Relaxed structures: Hf3ZrO8

The Zr and Hf atoms of Hf3ZrO8 were arranged in different patterns on the sites that they share. All patterns used one cell of 24 atoms with 8 of these sites, and the atoms and the lattice relaxed.

Hf3ZrO8 (I-42m), relaxed in PBE (GPAW):
{"group": "I-42m", "cell": {"a": 5.101, "c": 20.949}, "sites": [["Hf", "4c", 0, 0.5, 0], ["Hf", "4d", 0, 0.5, 0.25], ["Hf", "4e", 0, 0, 0.375], ["O", "8i", 0.2449, 0.2449, 0.2993], ["O", "8i", 0.2462, 0.2462, 0.5494], ["O", "8i", 0.248, 0.248, 0.1744], ["O", "8i", 0.2482, 0.2482, 0.9244], ["Zr", "4e", 0, 0, 0.1249]]}

Hf3ZrO8 (C2/c), relaxed in PBE (GPAW):
{"group": "C2/c", "cell": {"a": 7.214, "b": 20.95, "c": 5.101, "beta": 135.0}, "sites": [["Hf", "4e", 0, 0.0625, 0.75], ["Hf", "4e", 0, 0.1876, 0.25], ["Hf", "4e", 0, 0.3126, 0.75], ["O", "8f", 0.2454, 0.1382, 0.7497], ["O", "8f", 0.2473, 0.3881, 0.7462], ["O", "8f", 0.2474, 0.0132, 0.741], ["O", "8f", 0.249, 0.263, 0.7484], ["Zr", "4e", 0, 0.4375, 0.25]]}
